Relaxed structures from a DFT study of P on Zn's site in ZnSe (F-43m)

They can include metastable forms and reference structures, such as a clean host or a free molecule. Learned potentials proposed many of the starting structures, and made any amorphous part.

A periodic cell (PSe27Zn26, charge +2, net moment 1 μB), relaxed in HSE06:
54
Lattice="-8.4998 0 8.4998 0 8.4998 8.4998 -8.4998 8.4998 0" pbc="T T T"
Zn -5.633 5.643 0.038
Zn -2.883 2.887 0.095
Zn -5.671 2.869 2.827
Zn -2.849 5.682 2.84
Zn -2.903 0.082 2.898
Zn -0.099 2.887 2.877
Zn -8.463 5.642 2.868
Zn -5.645 8.434 2.855
Se -4.25 4.257 4.248
Se -7.098 7.091 4.256
Se -9.919 9.917 4.272
Zn -5.601 0.086 5.596
Zn -8.403 2.887 5.615
Zn -0.049 5.641 5.624
Zn -5.659 5.681 5.65
Zn -2.865 8.426 5.635
Zn -2.831 2.866 5.667
Zn -11.323 5.68 5.677
Zn -8.502 8.51 5.689
Zn -5.681 11.323 5.673
Se -7.089 4.28 7.084
Se -9.922 7.087 7.078
Se -4.265 7.091 7.093
Se -12.725 9.918 7.08
Se -7.089 9.921 7.083
Se -9.906 12.759 7.094
Zn -5.621 2.888 8.4
Zn -2.877 5.639 8.452
Zn -8.504 5.712 8.495
Zn -11.309 8.511 8.497
Zn -5.696 8.514 8.496
Zn -8.501 11.328 8.498
P -8.496 16.964 8.504
Se -15.675 9.863 9.82
Se -9.915 4.28 9.91
Se -12.743 7.092 9.901
Se -7.084 7.088 9.914
Se -9.916 9.922 9.91
Se -4.277 9.918 9.917
Se -12.761 12.736 9.924
Se -7.096 12.762 9.903
Se -9.952 15.623 9.94
Zn -5.686 5.681 11.315
Zn -8.503 8.513 11.301
Zn -11.327 11.322 11.318
Se -9.905 7.092 12.734
Se -12.751 9.91 12.749
Se -7.083 9.918 12.721
Se -15.577 12.737 12.739
Se -12.753 15.558 12.748
Se -9.929 12.733 12.758
Se -12.742 12.735 15.572
Se -15.563 15.632 15.552
Se -9.811 9.842 15.685

A periodic cell (PSe27Zn26, charge +1), relaxed in HSE06:
54
Lattice="-8.4998 0 8.4998 0 8.4998 8.4998 -8.4998 8.4998 0" pbc="T T T"
Zn -2.828 2.841 0.092
Zn -5.688 2.915 2.811
Zn -5.658 8.472 2.841
Zn -2.926 0.076 2.932
Zn -0.063 2.866 2.862
Zn -8.532 5.67 2.872
Se -4.249 4.28 4.25
Se -7.105 7.102 4.25
Se -9.927 9.941 4.282
Zn -5.567 0.08 5.575
Zn -8.407 2.843 5.669
Zn -2.813 2.909 5.683
Zn -11.309 5.655 5.691
Zn -5.66 5.707 5.654
Zn -2.81 8.441 5.69
Zn -8.503 8.526 5.684
Zn -5.649 11.317 5.68
Se -7.073 4.284 7.089
Se -9.914 7.092 7.086
Se -4.254 7.09 7.111
Se -12.713 9.943 7.071
Se -7.085 9.93 7.094
Se -9.894 12.811 7.106
Zn -5.634 2.869 8.434
Zn -14.127 5.67 8.471
Zn -8.495 5.707 8.503
Zn -2.872 5.659 8.529
Zn -11.314 8.527 8.496
Zn -5.681 8.523 8.509
Zn -8.498 11.361 8.501
P -8.454 16.879 8.546
Se -15.642 9.908 9.85
Se -9.908 4.284 9.926
Se -12.745 7.101 9.896
Se -7.072 7.087 9.927
Se -9.905 9.931 9.916
Se -4.28 9.939 9.939
Se -12.764 12.706 9.939
Se -7.105 12.821 9.895
Se -10.081 15.59 10.067
Zn -11.343 5.706 11.34
Zn -5.674 5.663 11.327
Zn -8.49 8.523 11.319
Zn -11.321 11.316 11.351
Se -9.886 7.091 12.747
Se -7.06 9.939 12.719
Se -15.563 12.707 12.738
Se -12.726 9.879 12.775
Se -9.904 12.698 12.798
Se -12.741 15.532 12.762
Zn -8.472 5.662 14.133
Se -15.433 15.599 15.427
Se -12.702 12.699 15.597
Se -9.782 9.831 15.715

A periodic cell (PSe27Zn26, net moment 1 μB), relaxed in HSE06:
54
Lattice="-8.4998 0 8.4998 0 8.4998 8.4998 -8.4998 8.4998 0" pbc="T T T"
P -8.065 7.962 0.429
Zn -5.693 2.923 2.806
Zn -0.065 2.856 2.824
Zn -2.949 0.107 2.894
Zn -8.538 5.667 2.892
Zn -5.626 8.494 2.872
Se -4.252 4.294 4.247
Se -7.099 7.105 4.259
Se -9.939 9.951 4.273
Zn -5.605 0.113 5.552
Zn -2.816 2.924 5.682
Zn -5.672 5.703 5.674
Zn -8.511 8.531 5.675
Se -7.104 4.265 7.063
Se -9.928 7.094 7.073
Se -4.256 7.113 7.09
Se -7.094 9.945 7.083
Se -12.724 9.953 7.06
Se -9.899 12.833 7.101
Zn -5.675 2.861 8.431
Zn -14.102 5.662 8.466
Zn -8.506 5.687 8.492
Zn -2.885 5.695 8.523
Zn -11.324 8.532 8.489
Zn -5.676 8.533 8.503
Zn -8.502 11.378 8.497
Se -9.932 4.264 9.897
Se -12.737 7.104 9.902
Se -7.094 7.1 9.907
Se -15.565 9.903 9.926
Se -9.915 9.946 9.906
Se -4.285 9.98 9.905
Se -12.784 12.719 9.915
Se -7.108 12.832 9.892
Se -10.093 15.56 10.108
Zn -11.322 5.702 11.329
Zn -5.695 5.672 11.307
Zn -8.496 8.534 11.325
Zn -11.342 11.34 11.345
Se -9.906 7.112 12.745
Se -7.094 9.982 12.716
Se -15.587 12.719 12.719
Se -12.77 15.566 12.733
Se -12.718 9.902 12.782
Se -9.921 12.708 12.792
Zn -8.476 5.697 14.121
Zn -11.258 8.555 14.241
Zn -14.155 11.34 14.158
Zn -8.558 11.273 14.237
Zn -11.339 14.167 14.16
Se -15.386 15.564 15.416
Se -12.705 12.706 15.578
Se -9.792 9.8 15.709
Zn -11.261 11.273 16.944

A periodic cell (PSe27Zn26, charge -1), relaxed in HSE06:
54
Lattice="-8.4998 0 8.4998 0 8.4998 8.4998 -8.4998 8.4998 0" pbc="T T T"
Zn -2.729 2.768 0.046
Zn -2.832 0.065 2.876
Se -4.266 4.265 4.228
Se -7.111 7.098 4.21
Se -9.882 9.962 4.232
Zn -5.467 0.109 5.576
Zn -2.823 2.853 5.621
Zn -5.715 5.684 5.637
Zn -8.43 2.778 5.692
Zn -11.294 5.632 5.679
Zn -8.511 8.525 5.653
Zn -0.572 6.244 6.262
Se -7.068 4.234 7.096
Se -9.892 7.076 7.087
Se -4.281 7.063 7.067
Se -7.075 9.926 7.074
Se -12.698 9.976 7.106
Se -10.01 12.711 7.156
P -0.249 7.806 8.025
Zn -14.058 5.682 8.419
Zn -8.492 5.662 8.517
Zn -11.314 8.507 8.491
Zn -5.681 8.498 8.49
Zn -8.483 11.344 8.494
Zn -3.001 5.572 8.556
Zn -14.231 11.272 8.586
Se -15.696 9.886 9.845
Se -9.866 4.22 9.944
Se -12.742 7.103 9.91
Se -7.05 7.057 9.937
Se -9.886 9.911 9.926
Se -4.259 9.92 9.91
Se -7.084 12.83 9.851
Se -12.838 12.685 10
Se -10.14 15.509 9.965
Zn -14.247 8.587 11.236
Zn -11.337 5.648 11.286
Zn -8.459 8.494 11.333
Zn -11.334 11.313 11.346
Zn -5.683 11.404 11.264
Zn -8.555 14.193 11.311
Zn -16.786 11.371 11.359
Zn -14.229 14.106 11.459
Se -9.968 7.112 12.692
Se -12.811 9.927 12.725
Se -7.021 9.927 12.709
Se -12.659 15.545 12.723
Se -9.874 12.681 12.774
Se -15.696 12.847 12.879
Zn -11.416 8.515 14.091
Zn -14.212 11.417 14.101
Se -15.203 15.422 15.194
Se -9.863 9.742 15.572
Se -12.642 12.64 15.586

A periodic cell (PSe27Zn26, charge -2, net moment 1 μB), relaxed in HSE06:
54
Lattice="-8.4998 0 8.4998 0 8.4998 8.4998 -8.4998 8.4998 0" pbc="T T T"
Zn -5.873 5.88 0.065
Zn -2.769 0.029 2.749
Se -4.27 4.27 4.242
Se -7.118 7.082 4.225
Se -9.902 9.94 4.207
Zn -5.445 0.255 5.47
Zn -2.807 2.858 5.614
Zn -8.534 8.51 5.646
Zn -5.698 5.708 5.672
Zn -0.348 6.15 6.159
Se -7.105 4.262 7.085
Se -9.951 7.075 7.072
Se -4.256 7.083 7.097
Se -7.108 9.912 7.079
Se -12.707 10.007 7.103
Se -9.999 12.706 7.132
P -8.041 15.629 8.132
Zn -8.536 5.671 8.517
Zn -11.361 8.498 8.49
Zn -5.683 8.51 8.507
Zn -8.531 11.315 8.508
Zn -5.776 2.798 8.572
Zn -11.406 14.135 8.587
Se -15.716 9.797 9.762
Se -9.93 4.225 9.915
Se -12.776 7.115 9.942
Se -7.096 7.078 9.937
Se -9.942 9.896 9.946
Se -4.245 9.937 9.887
Se -7.134 12.728 9.933
Se -9.952 15.535 9.922
Se -12.835 12.711 9.96
Zn -16.857 11.301 11.25
Zn -11.331 5.664 11.314
Zn -14.266 8.611 11.268
Zn -5.661 11.362 11.283
Zn -8.49 8.5 11.372
Zn -11.388 11.324 11.365
Zn -14.248 14.119 11.427
Zn -8.595 14.142 11.359
Se -12.655 15.594 12.625
Se -7.102 10.001 12.722
Se -9.99 7.142 12.77
Se -12.827 9.928 12.771
Se -9.965 12.708 12.805
Se -15.722 12.76 12.772
Zn -14.223 11.444 14.138
Zn -11.343 8.646 14.228
Zn -11.435 14.139 14.198
Zn -8.597 11.29 14.266
Se -14.896 15.276 14.826
Se -9.809 9.787 15.695
Se -12.785 12.726 15.664
Zn -11.268 11.291 16.88

A periodic cell (PSe27Zn26, charge -3), relaxed in HSE06:
54
Lattice="-8.4998 0 8.4998 0 8.4998 8.4998 -8.4998 8.4998 0" pbc="T T T"
Zn -5.658 2.841 2.818
Se -7.144 7.073 4.241
Se -9.918 9.933 4.21
Se -4.28 4.275 4.258
Zn -5.37 0.393 5.348
Zn -2.842 2.838 5.633
Zn -5.712 5.71 5.691
Zn -8.557 8.503 5.661
Zn -5.716 11.414 5.707
Zn -8.613 14.321 6.07
Se -7.13 4.288 7.117
Se -9.99 7.09 7.1
Se -4.262 7.071 7.128
Se -7.133 9.891 7.117
Se -12.749 10.044 7.139
Se -10.044 12.634 7.171
Zn -11.455 8.479 8.513
Zn -5.681 8.503 8.541
Zn -5.791 2.841 8.624
Zn -8.567 5.692 8.553
Zn -8.587 11.271 8.565
Zn -11.363 14.147 8.627
Zn -6.1 14.35 8.593
Se -9.74 15.556 9.716
Se -15.732 9.856 9.83
Se -9.962 4.248 9.947
Se -12.862 7.075 9.943
Se -4.229 9.933 9.902
Se -7.115 7.09 9.982
Se -10.01 9.85 9.994
Se -7.188 12.638 10.015
Se -12.848 12.759 10.014
Zn -2.571 8.502 11.05
Zn -11.354 5.731 11.33
Zn -14.277 8.614 11.289
Zn -16.895 11.335 11.312
Zn -8.645 14.147 11.337
Zn -8.537 8.477 11.438
Zn -11.415 11.333 11.402
Zn -14.229 14.222 11.534
Se -12.48 15.673 12.47
Se -7.163 10.047 12.733
Se -9.962 7.067 12.843
Se -12.826 9.905 12.82
Se -15.72 12.773 12.846
Se -10.017 12.754 12.832
Zn -11.536 14.212 14.208
Zn -11.298 8.607 14.267
Zn -8.639 11.333 14.286
Se -14.564 15.344 14.544
Se -9.843 9.845 15.73
Se -12.853 12.776 15.704
P -16.227 15.686 16.186
Zn -11.328 11.334 16.874

A periodic cell (PSe27Zn26, charge -1, net moment 2 μB), relaxed in HSE06:
54
Lattice="-8.4998 0 8.4998 0 8.4998 8.4998 -8.4998 8.4998 0" pbc="T T T"
Zn -5.705 2.94 2.797
Zn -2.941 0.159 2.925
Zn -8.555 5.68 2.894
Se -4.256 4.299 4.246
Se -7.095 7.108 4.246
Se -9.911 9.984 4.268
Zn -5.572 0.161 5.559
Zn -2.824 2.908 5.677
Zn -11.333 5.672 5.666
Zn -5.681 5.711 5.679
Zn -8.516 8.527 5.658
Zn -8.557 2.804 5.753
Se -7.081 4.258 7.087
Se -9.918 7.094 7.082
Se -4.247 7.111 7.092
Se -7.089 9.937 7.085
Se -12.731 9.985 7.092
Se -9.914 12.808 7.09
P -8.673 15.795 8.314
Zn -11.248 2.805 8.446
Zn -14.1 5.676 8.449
Zn -8.5 5.673 8.501
Zn -2.907 5.655 8.537
Zn -11.341 8.527 8.486
Zn -5.663 8.529 8.509
Zn -8.508 11.375 8.493
Zn -14.286 11.259 8.566
Se -15.729 9.758 9.77
Se -9.913 4.259 9.922
Se -12.752 7.108 9.908
Se -7.079 7.097 9.921
Se -9.915 9.937 9.913
Se -4.285 9.999 9.906
Se -12.814 12.688 9.915
Se -7.117 12.846 9.883
Se -10.215 15.499 10.194
Zn -16.934 11.259 11.216
Zn -11.319 5.71 11.324
Zn -5.669 5.666 11.334
Zn -8.491 8.529 11.338
Zn -14.244 8.588 11.256
Zn -11.361 11.337 11.349
Se -12.759 9.88 12.742
Se -7.095 9.999 12.718
Se -15.588 12.689 12.689
Se -9.907 7.112 12.757
Se -9.926 12.706 12.79
Se -12.749 15.592 12.751
Zn -8.467 5.656 14.1
Zn -14.152 11.338 14.14
Zn -11.275 8.59 14.228
Se -15.295 15.494 15.284
Se -12.708 12.705 15.574
Se -9.82 9.838 15.683

A periodic cell (PSe27Zn26, charge +3), relaxed in DD-RSH-CAM:
54
Lattice="-8.4998 0 8.4998 0 8.4998 8.4998 -8.4998 8.4998 0" pbc="T T T"
Zn -2.91 2.912 0.116
Zn -5.61 5.611 0.113
Zn -5.658 2.838 2.84
Zn -2.845 5.655 2.844
Zn -2.897 0.124 2.9
Zn -0.117 2.91 2.91
Zn -8.384 5.609 2.893
Zn -5.604 8.396 2.897
Se -4.247 4.236 4.252
Se -7.084 7.088 4.28
Se -9.897 9.9 4.285
Zn -5.595 0.125 5.595
Zn -8.382 2.917 5.583
Zn -0.115 5.612 5.612
Zn -2.898 8.395 5.601
Zn -2.839 2.837 5.663
Zn -11.319 5.694 5.682
Zn -5.654 5.653 5.657
Zn -8.493 8.494 5.712
Zn -5.689 11.322 5.687
Se -7.094 4.274 7.095
Se -9.915 7.08 7.085
Se -4.276 7.089 7.087
Se -12.718 9.899 7.103
Se -7.082 9.912 7.084
Se -9.903 12.713 7.096
Zn -5.589 2.911 8.384
Zn -2.89 5.609 8.384
Zn -8.5 5.712 8.5
Zn -11.289 8.494 8.507
Zn -5.71 8.496 8.495
P -0.009 8.502 8.5
Zn -8.498 11.29 8.502
Se -15.701 9.783 9.793
Se -9.788 15.691 9.799
Se -9.905 4.275 9.906
Se -12.723 7.089 9.914
Se -7.083 7.08 9.916
Se -9.916 9.912 9.918
Se -4.28 9.901 9.9
Se -7.091 12.714 9.908
Se -12.742 12.758 9.931
Zn -5.682 5.693 11.318
Zn -8.505 8.496 11.289
Zn -11.314 11.322 11.31
Se -9.912 7.09 12.722
Se -7.099 9.901 12.718
Se -9.934 12.758 12.742
Se -12.747 15.576 12.747
Se -12.75 9.937 12.75
Se -15.57 12.757 12.758
Se -12.756 12.756 15.568
Se -9.792 9.795 15.698
Se -15.705 15.703 15.714

A periodic cell (PSe27Zn26, charge +2, net moment 1 μB), relaxed in DD-RSH-CAM:
54
Lattice="-8.4998 0 8.4998 0 8.4998 8.4998 -8.4998 8.4998 0" pbc="T T T"
Zn -5.63 5.643 0.036
Zn -2.882 2.885 0.098
Zn -5.672 2.875 2.825
Zn -2.849 5.681 2.84
Zn -2.913 0.088 2.907
Zn -0.101 2.887 2.878
Zn -8.466 5.642 2.87
Zn -5.644 8.43 2.856
Se -4.25 4.259 4.248
Se -7.101 7.093 4.26
Se -9.919 9.918 4.278
Zn -5.593 0.092 5.586
Zn -8.401 2.884 5.617
Zn -0.047 5.639 5.619
Zn -5.658 5.682 5.649
Zn -2.865 8.423 5.634
Zn -2.83 2.871 5.668
Zn -11.321 5.678 5.679
Zn -8.502 8.51 5.692
Zn -5.681 11.32 5.674
Se -7.09 4.286 7.084
Se -9.921 7.089 7.078
Se -4.268 7.092 7.095
Se -12.72 9.92 7.079
Se -7.09 9.922 7.084
Se -9.904 12.762 7.096
Zn -5.621 2.888 8.398
Zn -2.882 5.637 8.455
Zn -8.503 5.714 8.495
Zn -11.307 8.511 8.496
Zn -5.699 8.512 8.496
Zn -8.502 11.327 8.497
P -8.491 16.947 8.505
Se -15.686 9.853 9.809
Se -9.913 4.285 9.909
Se -12.739 7.094 9.899
Se -7.085 7.089 9.914
Se -9.915 9.923 9.91
Se -4.284 9.919 9.915
Se -12.764 12.733 9.928
Se -7.1 12.763 9.9
Se -9.958 15.636 9.942
Zn -5.687 5.68 11.313
Zn -8.502 8.512 11.299
Zn -11.326 11.32 11.319
Se -9.904 7.093 12.73
Se -12.751 9.912 12.749
Se -7.083 9.92 12.713
Se -15.573 12.734 12.737
Se -12.753 15.551 12.748
Se -9.93 12.731 12.76
Se -15.559 15.643 15.546
Se -12.741 12.732 15.57
Se -9.801 9.828 15.698

A periodic cell (PSe27Zn26, charge +1), relaxed in DD-RSH-CAM:
54
Lattice="-8.4998 0 8.4998 0 8.4998 8.4998 -8.4998 8.4998 0" pbc="T T T"
Zn -2.824 2.836 0.093
Zn -5.69 2.926 2.808
Zn -5.661 8.47 2.837
Zn -2.944 0.089 2.949
Zn -0.065 2.863 2.86
Zn -8.541 5.671 2.873
Se -4.248 4.284 4.25
Se -7.108 7.102 4.251
Se -9.928 9.945 4.29
Zn -5.55 0.093 5.557
Zn -8.407 2.836 5.674
Zn -2.809 2.919 5.687
Zn -11.307 5.653 5.694
Zn -5.661 5.708 5.654
Zn -2.807 8.439 5.693
Zn -8.503 8.526 5.686
Zn -5.65 11.313 5.68
Se -7.075 4.288 7.09
Se -9.913 7.094 7.086
Se -4.256 7.091 7.114
Se -12.705 9.948 7.071
Se -7.088 9.932 7.097
Se -9.891 12.822 7.109
Zn -5.637 2.865 8.43
Zn -14.125 5.671 8.463
Zn -8.494 5.71 8.504
Zn -2.876 5.659 8.536
Zn -11.311 8.526 8.497
Zn -5.682 8.522 8.51
Zn -8.498 11.364 8.502
P -8.448 16.841 8.549
Se -15.662 9.892 9.83
Se -9.906 4.287 9.924
Se -12.745 7.103 9.893
Se -7.072 7.089 9.927
Se -9.902 9.932 9.913
Se -4.289 9.944 9.939
Se -12.768 12.701 9.943
Se -7.109 12.831 9.891
Se -10.101 15.606 10.083
Zn -11.342 5.707 11.339
Zn -5.676 5.661 11.325
Zn -8.489 8.522 11.317
Zn -11.321 11.313 11.35
Se -9.884 7.092 12.745
Se -7.06 9.945 12.71
Se -15.559 12.703 12.735
Se -12.726 9.878 12.775
Se -9.907 12.693 12.801
Se -12.742 15.518 12.762
Zn -8.465 5.662 14.129
Se -15.416 15.614 15.408
Se -12.699 12.694 15.594
Se -9.76 9.809 15.739

A periodic cell (PSe27Zn26, net moment 1 μB), relaxed in DD-RSH-CAM:
54
Lattice="-8.4998 0 8.4998 0 8.4998 8.4998 -8.4998 8.4998 0" pbc="T T T"
P -8.064 7.955 0.431
Zn -5.695 2.926 2.804
Zn -0.065 2.85 2.816
Zn -2.95 0.113 2.893
Zn -8.539 5.67 2.89
Zn -5.631 8.497 2.867
Se -4.252 4.293 4.248
Se -7.099 7.108 4.257
Se -9.937 9.952 4.274
Zn -5.606 0.119 5.552
Zn -2.813 2.925 5.684
Zn -5.673 5.703 5.673
Zn -8.511 8.53 5.676
Se -7.107 4.264 7.06
Se -9.928 7.093 7.072
Se -4.255 7.116 7.087
Se -7.094 9.946 7.083
Se -12.723 9.955 7.062
Se -9.896 12.838 7.104
Zn -5.682 2.855 8.431
Zn -14.104 5.666 8.464
Zn -8.507 5.686 8.492
Zn -2.883 5.698 8.523
Zn -11.323 8.531 8.489
Zn -5.675 8.533 8.502
Zn -8.503 11.377 8.497
Se -9.935 4.264 9.894
Se -12.738 7.106 9.902
Se -7.095 7.101 9.907
Se -15.582 9.89 9.909
Se -9.916 9.947 9.907
Se -4.285 9.987 9.901
Se -12.785 12.716 9.911
Se -7.111 12.837 9.889
Se -10.084 15.577 10.097
Zn -11.322 5.702 11.328
Zn -5.695 5.669 11.307
Zn -8.497 8.534 11.326
Zn -11.342 11.34 11.347
Se -9.909 7.115 12.747
Se -7.098 9.989 12.715
Se -15.591 12.716 12.718
Se -12.771 15.565 12.733
Se -12.716 9.897 12.784
Se -9.916 12.706 12.794
Zn -8.476 5.701 14.122
Zn -14.153 11.339 14.158
Zn -8.564 11.262 14.248
Zn -11.339 14.165 14.16
Zn -11.249 8.559 14.25
Se -15.397 15.581 15.425
Se -12.703 12.704 15.583
Se -9.763 9.77 15.738
Zn -11.25 11.262 16.939

A periodic cell (PSe27Zn26, charge -1), relaxed in DD-RSH-CAM:
54
Lattice="-8.4998 0 8.4998 0 8.4998 8.4998 -8.4998 8.4998 0" pbc="T T T"
Zn -2.715 2.753 0.045
Zn -2.832 0.073 2.873
Se -4.269 4.266 4.227
Se -7.111 7.1 4.208
Se -9.88 9.966 4.232
Zn -5.457 0.119 5.566
Zn -2.824 2.855 5.618
Zn -5.714 5.684 5.636
Zn -8.43 2.77 5.703
Zn -11.293 5.629 5.681
Zn -8.51 8.524 5.654
Zn -0.55 6.211 6.232
Se -7.066 4.237 7.097
Se -9.892 7.077 7.087
Se -4.273 7.063 7.063
Se -7.071 9.923 7.075
Se -12.695 9.984 7.112
Se -10.011 12.701 7.16
P -0.249 7.785 8.031
Zn -14.057 5.683 8.414
Zn -8.49 5.661 8.518
Zn -11.313 8.507 8.493
Zn -5.674 8.494 8.489
Zn -8.479 11.339 8.495
Zn -3.002 5.569 8.557
Zn -14.237 11.267 8.588
Se -15.723 9.878 9.834
Se -7.089 12.841 9.846
Se -9.867 4.221 9.944
Se -12.745 7.106 9.91
Se -7.045 7.058 9.934
Se -9.884 9.911 9.927
Se -4.263 9.926 9.909
Se -12.85 12.686 10.011
Se -10.139 15.521 9.956
Zn -14.256 8.589 11.228
Zn -11.34 5.646 11.285
Zn -8.454 8.492 11.332
Zn -11.333 11.312 11.347
Zn -5.688 11.41 11.259
Zn -8.56 14.198 11.31
Zn -16.789 11.374 11.363
Zn -14.239 14.11 11.473
Se -9.97 7.116 12.682
Se -12.821 9.933 12.726
Se -7.022 9.933 12.705
Se -12.652 15.543 12.72
Se -9.87 12.678 12.777
Se -15.723 12.865 12.899
Zn -11.411 8.519 14.093
Zn -14.222 11.426 14.106
Se -15.204 15.438 15.19
Se -9.839 9.718 15.591
Se -12.636 12.633 15.591

A periodic cell (PSe27Zn26, charge -2, net moment 1 μB), relaxed in DD-RSH-CAM:
54
Lattice="-8.4998 0 8.4998 0 8.4998 8.4998 -8.4998 8.4998 0" pbc="T T T"
Zn -5.861 5.87 0.065
Zn -2.76 0.036 2.739
Se -4.272 4.272 4.242
Se -7.116 7.082 4.222
Se -9.902 9.943 4.209
Zn -5.438 0.263 5.462
Zn -2.806 2.863 5.613
Zn -8.533 8.507 5.644
Zn -5.696 5.708 5.671
Zn -0.33 6.128 6.13
Se -7.104 4.266 7.083
Se -9.951 7.076 7.07
Se -4.251 7.082 7.094
Se -7.107 9.908 7.079
Se -12.704 10.014 7.109
Se -9.997 12.708 7.135
P -8.04 15.627 8.132
Zn -8.536 5.672 8.517
Zn -11.361 8.497 8.491
Zn -5.679 8.506 8.506
Zn -8.529 11.312 8.506
Zn -5.783 2.792 8.572
Zn -11.405 14.135 8.591
Se -15.735 9.782 9.746
Se -9.932 4.226 9.914
Se -12.773 7.117 9.946
Se -7.095 7.08 9.936
Se -9.941 9.897 9.946
Se -4.247 9.941 9.887
Se -7.137 12.73 9.932
Se -9.937 15.544 9.911
Se -12.846 12.713 9.967
Zn -16.861 11.295 11.245
Zn -11.331 5.663 11.314
Zn -14.273 8.611 11.262
Zn -5.662 11.365 11.282
Zn -8.489 8.499 11.372
Zn -11.388 11.324 11.365
Zn -14.256 14.125 11.441
Zn -8.596 14.141 11.36
Se -12.648 15.598 12.617
Se -7.107 10.008 12.721
Se -9.996 7.147 12.763
Se -12.837 9.936 12.774
Se -9.969 12.708 12.813
Se -15.747 12.77 12.782
Zn -14.234 11.453 14.146
Zn -11.342 8.649 14.23
Zn -11.443 14.142 14.202
Zn -8.597 11.283 14.275
Se -14.894 15.283 14.829
Se -9.79 9.764 15.71
Se -12.785 12.726 15.675
Zn -11.259 11.279 16.882

A periodic cell (PSe27Zn26, charge -3), relaxed in DD-RSH-CAM:
54
Lattice="-8.4998 0 8.4998 0 8.4998 8.4998 -8.4998 8.4998 0" pbc="T T T"
Zn -5.66 2.845 2.817
Se -7.143 7.073 4.239
Se -9.921 9.935 4.214
Se -4.28 4.277 4.258
Zn -5.353 0.395 5.33
Zn -2.84 2.843 5.634
Zn -5.711 5.71 5.689
Zn -8.558 8.499 5.659
Zn -5.721 11.412 5.712
Zn -8.598 14.313 6.058
Se -7.13 4.292 7.117
Se -9.993 7.09 7.099
Se -4.26 7.071 7.127
Se -7.134 9.885 7.118
Se -12.752 10.049 7.143
Se -10.041 12.64 7.174
Zn -11.458 8.476 8.512
Zn -5.679 8.499 8.543
Zn -5.799 2.838 8.626
Zn -8.566 5.693 8.553
Zn -8.587 11.267 8.565
Zn -11.364 14.149 8.633
Zn -6.087 14.339 8.577
Se -9.717 15.563 9.693
Se -15.748 9.84 9.813
Se -9.964 4.25 9.949
Se -12.864 7.073 9.942
Se -4.233 9.935 9.905
Se -7.114 7.089 9.984
Se -10.013 9.847 9.996
Se -7.192 12.644 10.012
Se -12.861 12.765 10.025
Zn -2.55 8.512 11.029
Zn -11.356 5.731 11.332
Zn -14.284 8.614 11.284
Zn -16.901 11.325 11.304
Zn -8.652 14.15 11.339
Zn -8.535 8.474 11.442
Zn -11.416 11.334 11.403
Zn -14.236 14.229 11.555
Se -12.464 15.682 12.453
Se -7.168 10.052 12.735
Se -9.962 7.066 12.845
Se -12.828 9.904 12.823
Se -15.732 12.765 12.848
Se -10.027 12.759 12.845
Zn -11.556 14.22 14.215
Zn -11.292 8.606 14.275
Zn -8.641 11.329 14.294
Se -14.561 15.343 14.539
Se -9.827 9.831 15.748
Se -12.857 12.77 15.717
P -16.221 15.705 16.181
Zn -11.321 11.326 16.881

A periodic cell (PSe27Zn26, charge -1, net moment 2 μB), relaxed in DD-RSH-CAM:
54
Lattice="-8.4998 0 8.4998 0 8.4998 8.4998 -8.4998 8.4998 0" pbc="T T T"
Zn -5.709 2.948 2.793
Zn -2.944 0.17 2.926
Zn -8.557 5.683 2.893
Se -4.257 4.3 4.245
Se -7.095 7.109 4.246
Se -9.908 9.99 4.273
Zn -5.57 0.173 5.557
Zn -2.822 2.914 5.679
Zn -11.334 5.672 5.665
Zn -5.678 5.711 5.679
Zn -8.515 8.526 5.659
Zn -8.556 2.797 5.761
Se -7.08 4.261 7.087
Se -9.919 7.095 7.082
Se -4.245 7.113 7.092
Se -7.089 9.938 7.086
Se -12.727 9.991 7.095
Se -9.911 12.812 7.093
P -8.667 15.787 8.321
Zn -11.24 2.797 8.447
Zn -14.1 5.679 8.447
Zn -8.499 5.674 8.502
Zn -2.907 5.654 8.539
Zn -11.341 8.526 8.487
Zn -5.663 8.528 8.508
Zn -8.508 11.374 8.493
Zn -14.296 11.248 8.565
Se -15.75 9.73 9.75
Se -9.913 4.261 9.924
Se -12.752 7.109 9.909
Se -7.079 7.098 9.922
Se -9.914 9.938 9.913
Se -4.29 10.007 9.903
Se -12.822 12.683 9.914
Se -7.122 12.855 9.878
Se -10.215 15.511 10.192
Zn -16.934 11.248 11.206
Zn -11.319 5.711 11.326
Zn -8.491 8.527 11.339
Zn -14.249 8.585 11.251
Zn -11.361 11.337 11.349
Zn -14.166 14.167 11.336
Se -12.76 9.877 12.741
Se -7.097 10.006 12.713
Se -15.588 12.684 12.682
Se -9.907 7.114 12.76
Se -9.925 12.703 12.793
Se -12.749 15.595 12.751
Zn -8.464 5.654 14.1
Zn -14.151 11.337 14.14
Zn -11.27 8.59 14.233
Se -15.297 15.505 15.283
Se -12.704 12.702 15.574
Se -9.801 9.818 15.702
